WCoGe (Pnma)

WCoGe was modelled from VCoGe (Pnma) by replacing V by W.

r2SCAN: meta-GGA DFT (our DFT code), gave the structure
HSE06: hybrid DFT (our DFT code), relaxed for itself
PBEsol: plane-wave DFT (our DFT code), relaxed for itself
MACE-MPA-0: machine-learned potential, relaxed for itself

Computing times, on virtual CPUs of a shared AMD EPYC server
Method | k-points | One run
r2SCAN (our DFT code) | 6×9×5 | 1.9 min on 1 CPU
r2SCAN (VASP) | 6×9×5 | not given
PBEsol (our DFT code) | 6×9×5 | 59 s on 1 CPU
r2SCAN+rVV10 (our DFT code) | 6×9×5 | 67 s on 1 CPU
HSE06 (our DFT code) | 6×9×5 | 86 s on 8 CPUs
MACE-MPA-0 | n/a | under 1 s on 1 CPU
One run is the wall time to compute the 12-atom cell from scratch, at fixed geometry with those k-points, plus any analysis of its bands, orbitals and charges, which differs between methods.

The properties listed below are for a state with no moment on Co. HSE06 tends to make a metal's bands too wide and its moments too large, so a GGA is often nearer to measurement. The density of states is a broadened average over interpolated bands, and can be 20% or more from the value at the Fermi level itself.

The crystal is orthorhombic (Pnma). Its primitive cell in POSCAR format:
WCoGe
1.0
6.1763 0 0
0 3.6309 0
0 0 7.0591
W Co Ge
4 4 4
Direct
0.5249 0.25 0.6574
0.4751 0.75 0.3426
0.9751 0.75 0.1574
0.0249 0.25 0.8426
0.653 0.25 0.0618
0.347 0.75 0.9382
0.847 0.75 0.5618
0.153 0.25 0.4382
0.7851 0.25 0.3698
0.2149 0.75 0.6302
0.7149 0.75 0.8698
0.2851 0.25 0.1302

Method | Formation energy (eV/atom) | Volume per atom (Å³) | Bulk modulus (GPa) | Density of states within 0.4 eV of E_F (states/eV per atom)
r2SCAN | 0.090 | 13.19 | n/a | 0.64
HSE06 | 0.201 | 13.09 | n/a | 0.43
PBEsol | −0.082 | 13.05 | n/a | 0.73
MACE-MPA-0 | −0.046 | 13.27 | 239 | n/a

It has no band gap in r2SCAN, and the states at the Fermi level are mainly Co d and W d. It has none in HSE06 either.

At 0 K, MACE-MPA-0 finds no imaginary vibration in a supercell of 48 atoms. In r2SCAN it is unstable against its elements.